Relaxed structures: ZrAg5

Films of ZrAg5 were cut with (100) or (110) faces. Each has the bulk's composition, and bare surfaces. Indices refer to the conventional cell of the ordered crystal (C2/m). On the cubic axes of the simpler crystal in which Zr and Ag aren't told apart, (100) is of the type {110} and (110) is of the type {210}. The in-plane lattice was held at the bulk's, and all atoms relaxed.

The (100) surface of ZrAg5 (C2/m), 13.1 Å film, relaxed in r2SCAN:
18
Lattice="8.3208 0 0 0 2.9354 0 0 0 24.7036" pbc="T T F"
Ag 0.198 0 6.456
Ag 4.515 0 6.52
Zr 2.343 1.468 7.87
Ag 6.534 1.468 7.949
Ag 0.249 0 9.417
Ag 4.502 0 9.443
Ag 2.324 1.468 10.828
Ag 6.595 1.468 10.888
Ag 0.313 0 12.352
Zr 4.474 0 12.352
Ag 2.352 1.468 13.815
Ag 6.623 1.468 13.876
Ag 0.378 0 15.287
Ag 4.445 0 15.26
Ag 2.414 1.468 16.755
Zr 6.604 1.468 16.834
Ag 0.428 0 18.248
Ag 4.432 0 18.184

The (100) surface of ZrAg5 (C2/m), 13.1 Å film, relaxed in PBEsol:
18
Lattice="8.2104 0 0 0 2.9068 0 0 0 24.7036" pbc="T T F"
Ag 0.197 0 6.534
Ag 4.457 0 6.584
Zr 2.318 1.453 7.922
Ag 6.444 1.453 8.003
Ag 0.248 0 9.451
Ag 4.442 0 9.478
Ag 2.295 1.453 10.846
Ag 6.507 1.453 10.906
Ag 0.309 0 12.352
Zr 4.414 0 12.352
Ag 2.321 1.453 13.797
Ag 6.533 1.453 13.857
Ag 4.387 0 15.225
Ag 0.371 0 15.253
Ag 2.384 1.453 16.701
Zr 6.511 1.453 16.782
Ag 4.372 0 18.12
Ag 0.421 0 18.17

The (110) surface of ZrAg5 (C2/m), 11.0 Å film, relaxed in r2SCAN:
24
Lattice="5.1194 -0.0017 0 -1.7038 7.5892 0 0 0 23.1178" pbc="T T F"
Ag -0.011 1.995 6.563
Ag 1.769 5.684 6.666
Ag 2.549 3.054 7.336
Zr -0.786 6.911 7.469
Ag -0.041 4.19 8.247
Ag 3.482 0.465 8.26
Ag 0.937 1.614 9.232
Ag 2.586 5.285 9.297
Ag 3.45 2.682 10.162
Zr 0.048 6.497 10.195
Ag 4.358 0.109 11.067
Ag 0.834 3.783 11.077
Ag 1.766 1.246 12.041
Ag 3.362 4.918 12.051
Zr 0.849 6.121 12.923
Ag 4.27 2.346 12.956
Ag 3.43 7.331 13.821
Ag 1.663 3.415 13.886
Ag 2.641 0.84 14.871
Ag -0.882 4.564 14.858
Zr 1.682 5.707 15.649
Ag 0.051 1.976 15.781
Ag -0.872 6.935 16.452
Ag 2.611 3.034 16.555

The (110) surface of ZrAg5 (C2/m), 11.0 Å film, relaxed in PBEsol:
24
Lattice="5.0591 -0.003 0 -1.6857 7.4884 0 0 0 23.1178" pbc="T T F"
Ag -0.01 1.973 6.609
Ag 1.744 5.611 6.7
Ag 2.522 3.011 7.39
Zr -0.778 6.824 7.489
Ag 3.442 0.456 8.299
Ag -0.036 4.138 8.288
Ag 0.919 1.588 9.256
Ag 2.55 5.224 9.309
Ag 3.406 2.648 10.176
Zr 0.041 6.411 10.206
Ag 4.301 0.102 11.079
Ag 0.827 3.736 11.082
Ag 1.741 1.226 12.035
Ag 3.327 4.856 12.039
Ag 4.222 2.311 12.942
Zr 0.841 6.039 12.912
Ag 3.392 7.223 13.809
Ag 1.649 3.374 13.862
Ag 2.604 0.823 14.83
Ag -0.874 4.505 14.819
Zr 1.661 5.626 15.629
Ag 0.046 1.95 15.728
Ag -0.862 6.838 16.418
Ag 2.578 2.988 16.509
